Relaxed structures: GaBi

In GaBi, one Bi atom in 16 was replaced by S or Sn. All runs used one cell of 32 atoms, in which the atoms and the lattice relaxed.

S substituting for Bi in GaBi (F-43m), 1 in 16, relaxed in r2SCAN:
{"group": "I-43m", "cell": {"a": 12.644}, "sites": [["Bi", "6b", 0, 0, 0.5], ["Bi", "24g", 0.0016, 0.2468, 0.7532], ["Ga", "8c", 0.116, 0.116, 0.116], ["Ga", "24g", 0.1246, 0.3731, 0.3731], ["S", "2a", 0, 0, 0]]}

S substituting for Bi in GaBi (F-43m), 1 in 16, relaxed in PBEsol:
{"group": "I-43m", "cell": {"a": 12.594}, "sites": [["Bi", "6b", 0, 0, 0.5], ["Bi", "24g", 0.0016, 0.2466, 0.7534], ["Ga", "8c", 0.1155, 0.1155, 0.1155], ["Ga", "24g", 0.1244, 0.373, 0.373], ["S", "2a", 0, 0, 0]]}

Sn substituting for Bi in GaBi (F-43m), 1 in 16, relaxed in r2SCAN:
{"group": "I-43m", "cell": {"a": 12.672}, "sites": [["Bi", "6b", 0, 0, 0.5], ["Bi", "24g", 0.0016, 0.2491, 0.2491], ["Ga", "8c", 0.1201, 0.1201, 0.1201], ["Ga", "24g", 0.1252, 0.1252, 0.6258], ["Sn", "2a", 0, 0, 0]]}

Sn substituting for Bi in GaBi (F-43m), 1 in 16, relaxed in PBEsol:
{"group": "I-43m", "cell": {"a": 12.626}, "sites": [["Bi", "6b", 0, 0, 0.5], ["Bi", "24g", 0.0017, 0.2492, 0.2492], ["Ga", "8c", 0.1202, 0.1202, 0.1202], ["Ga", "24g", 0.1251, 0.1251, 0.6258], ["Sn", "2a", 0, 0, 0]]}
